Computed properties of Mn4NiZn5 (Cmmm)

The starting structure is that of MnZn (Pm-3m), with 1/5 of the Mn replaced by Ni in one ordered arrangement.

Method
Structure relaxed by PBEsol in the program Quantum ESPRESSO. Relaxed separately: the machine-learned potential PET-OMat-S.

Computing times, on virtual CPUs of a shared server
Method | k-points | One run
PBEsol (Quantum ESPRESSO) | 10×7×7 | 6.5 min on 16 CPUs
PET-OMat-S | n/a | under 1 s on 1 CPU
One run is the wall time to compute the 10-atom cell from scratch, at fixed geometry with those k-points, plus any analysis of its bands, orbitals and charges, which differs between methods.

A machine-learned potential finds that this structure, once disturbed, distorts and gains at least 16 meV per atom. The density of states is a broadened average over interpolated bands, and can be 20% or more from the value at the Fermi level itself. The formation energy's elemental references include antiferromagnetic fcc Mn. The spins were started parallel, and another order may lie lower.

Structure
The crystal is orthorhombic (Cmmm). Its primitive cell in POSCAR format:
Mn4NiZn5
1.0
0 0 -2.921
0.8099 -4.0434 0
-9.6871 -4.0432 0
Mn Ni Zn
4 1 5
Direct
0 0.8989 0.2022
0 0.3028 0.3944
0 0.6972 0.6056
0 0.1011 0.7978
0 0.5 0
0.5 0.4047 0.1905
0.5 0.798 0.404
0.5 0.202 0.596
0.5 0.5953 0.8095
0.5 0 0

Properties
Property | PBEsol | PET-OMat-S
Formation energy (eV/atom) | 0.050 | −0.003
Spin moment per atom (μB) | 1.08 | n/a
Volume per atom (Å³) | 12.40 | 13.29
Density of states at E_F (states/eV per atom) | 0.60 | n/a

It has no band gap in PBEsol, and the states at the Fermi level are mainly Mn d.

Stability
At 0 K, PET-OMat-S finds it unstable, with imaginary vibration at the zone centre (down to 42i cm⁻¹). In PBEsol it is unstable against its elements.